Relaxed structures: Ti2NbMoSi4

In Ti2NbMoSi4, every Nb atom was replaced by V or Ta. Each began in the structure of Ti2NbMoSi4, and the atoms and the lattice relaxed within its symmetry.

Ti2NbMoSi4 (Pmm2), relaxed in r2SCAN:
{"group": "Pmm2", "cell": {"a": 2.996, "b": 8.074, "c": 5.0}, "sites": [["Mo", "1c", 0.5, 0, 0.4728], ["Nb", "1a", 0, 0, 0.9712], ["Si", "2g", 0, 0.2447, 0.6211], ["Si", "2h", 0.5, 0.2509, 0.1389], ["Ti", "1b", 0, 0.5, 0.9683], ["Ti", "1d", 0.5, 0.5, 0.4738]]}

Ti2NbMoSi4 (Pmm2), relaxed in PBEsol:
{"group": "Pmm2", "cell": {"a": 2.968, "b": 8.066, "c": 4.964}, "sites": [["Mo", "1c", 0.5, 0, 0.4722], ["Nb", "1a", 0, 0, 0.9713], ["Si", "2g", 0, 0.2454, 0.6228], ["Si", "2h", 0.5, 0.2512, 0.1376], ["Ti", "1b", 0, 0.5, 0.9682], ["Ti", "1d", 0.5, 0.5, 0.4736]]}

Ti2VMoSi4 (Pmm2), relaxed in r2SCAN:
{"group": "Pmm2", "cell": {"a": 2.937, "b": 7.989, "c": 4.877}, "sites": [["Mo", "1c", 0.5, 0, 0.4714], ["Si", "2g", 0, 0.2418, 0.6347], ["Si", "2h", 0.5, 0.2418, 0.1254], ["Ti", "1b", 0, 0.5, 0.9716], ["Ti", "1d", 0.5, 0.5, 0.4707], ["V", "1a", 0, 0, 0.9719]]}

Ti2VMoSi4 (Pmm2), relaxed in PBEsol:
{"group": "Pmm2", "cell": {"a": 2.904, "b": 7.982, "c": 4.864}, "sites": [["Mo", "1c", 0.5, 0, 0.4706], ["Si", "2g", 0, 0.2424, 0.6354], ["Si", "2h", 0.5, 0.242, 0.1264], ["Ti", "1b", 0, 0.5, 0.9711], ["Ti", "1d", 0.5, 0.5, 0.4698], ["V", "1a", 0, 0, 0.9709]]}

Ti2TaMoSi4 (Pmm2), relaxed in r2SCAN:
{"group": "Pmm2", "cell": {"a": 3.005, "b": 8.075, "c": 4.958}, "sites": [["Mo", "1c", 0.5, 0, 0.4742], ["Si", "2g", 0, 0.2457, 0.6205], ["Si", "2h", 0.5, 0.2514, 0.1373], ["Ta", "1a", 0, 0, 0.9718], ["Ti", "1b", 0, 0.5, 0.9697], ["Ti", "1d", 0.5, 0.5, 0.4747]]}

Ti2TaMoSi4 (Pmm2), relaxed in PBEsol:
{"group": "Pmm2", "cell": {"a": 2.978, "b": 8.068, "c": 4.932}, "sites": [["Mo", "1c", 0.5, 0, 0.4734], ["Si", "2g", 0, 0.2464, 0.622], ["Si", "2h", 0.5, 0.252, 0.1366], ["Ta", "1a", 0, 0, 0.9717], ["Ti", "1b", 0, 0.5, 0.9692], ["Ti", "1d", 0.5, 0.5, 0.4745]]}
